Fe2NCl (P3m1)

Fe2NCl was derived from Co2NCl (P3m1; itself made from ZnO by substitution) by replacing Co by Fe.

How was it computed?
VASP relaxed the cell in PBEsol, with PBE PAW potentials (N, Cl, Fe), a 520 eV cutoff, Gaussian smearing of 0.1 eV. A copy was also relaxed with the machine-learned potential PET-OMat-S.

Computing times, on virtual CPUs of a shared server
Method | k-points | One run
PBEsol (VASP) | 13×13×6 | 3.8 min on 2 CPUs
PET-OMat-S | n/a | under 1 s on 1 CPU
One run is the wall time to compute the 4-atom cell from scratch, at fixed geometry with those k-points, plus any analysis of its bands, orbitals and charges, which differs between methods.

The density of states is a broadened average over interpolated bands, and can be 20% or more from the value at the Fermi level itself. The Fermi velocity is from interpolated bands, which at times puts it 10 to 20% too low. The spins were started parallel, and another order may lie lower.

Where are the atoms?
{"space_group": "P3m1 (No. 156)", "abc_angstrom": [3.145, 3.145, 5.964], "angles": [90, 90, 120], "sites": [["N", "1a", 0, 0, 0.406], ["Cl", "1b", 0.3333, 0.6667, 0.8374], ["Fe", "1b", 0.3333, 0.6667, 0.4177], ["Fe", "1a", 0, 0, 0.0996]]}

What does the calculation predict?
Formation energy (eV/atom): PBEsol gives −0.183, PET-OMat-S gives −0.183
Spin moment per atom (μB): PBEsol gives 1.08
Volume per atom (Å³): PBEsol gives 12.77, PET-OMat-S gives 13.32
Bulk modulus (GPa): PET-OMat-S gives 69
Density of states at E_F (states/eV per atom): PBEsol gives 0.69
Mean Fermi velocity (10⁵ m/s): PBEsol gives 2.3

It has no band gap in PBEsol, and the states at the Fermi level are mainly Fe d. Local-orbital RPBE in the program SIESTA has no result, as its relaxation didn't settle in 14 steps.

What is known of its stability?
At 0 K, PET-OMat-S finds it unstable, with imaginary vibration in a supercell of 16 atoms (down to 59i cm⁻¹).